Ti2ZnRh5 (I4/mmm)

This crystal was derived from TiIr3 (Pm-3m) by replacing 83.3% of the Ir by Rh in an ordered pattern, then replacing Ir by Zn.

Method
We optimised the atoms and lattice with plane-wave r2SCAN in VASP, keeping the symmetry. For comparison we relaxed it with PBEsol (VASP), the machine-learned potential PET-OMAD-S and BEEF-vdW (VASP).

Computing times, on virtual CPUs of a shared Intel Xeon server
Method | k-points | One run
r2SCAN (VASP) | 9×9×9 | 3.3 min on 8 CPUs
PBEsol (VASP) | 9×9×9 | 4.1 min on 1 CPU
BEEF-vdW (VASP) | 9×9×9 | 3.6 min on 2 CPUs
PET-OMAD-S | n/a | under 1 s on 1 CPU
One run is the wall time to compute the 8-atom cell from scratch, at fixed geometry with those k-points, plus any analysis of its bands, orbitals and charges, which differs between methods.

BEEF-vdW is a GGA with nonlocal correlation for dispersion forces, fitted with surface chemistry in mind. The density of states is a broadened average over interpolated bands, and can be 20% or more from the value at the Fermi level itself.

Structure
data_Ti2ZnRh5
_symmetry_space_group_name_H-M 'I4/mmm'
_symmetry_Int_Tables_number 139
_cell_length_a 5.554
_cell_length_b 5.554
_cell_length_c 7.247
_cell_angle_alpha 90
_cell_angle_beta 90
_cell_angle_gamma 90
loop_
_atom_site_label
_atom_site_fract_x
_atom_site_fract_y
_atom_site_fract_z
Ti1 0 0.5 0
Rh1 0.25 0.25 0.25
Rh2 0 0 0.5
Zn1 0 0 0

Stability
At 0 K, PET-OMAD-S finds no imaginary vibration in a supercell of 64 atoms.

Properties
Formation energy (eV/atom): r2SCAN gives −0.695, PBEsol gives −0.651, PET-OMAD-S gives −0.660
Volume per atom (Å³): r2SCAN gives 13.97, PBEsol gives 13.69, PET-OMAD-S gives 13.66, BEEF-vdW gives 14.42
Bulk modulus (GPa): PET-OMAD-S gives 214
Density of states at E_F (states/eV per atom): r2SCAN gives 0.62, PBEsol gives 0.66, BEEF-vdW gives 0.69

It has no band gap in r2SCAN, and the states at the Fermi level are mainly Rh d.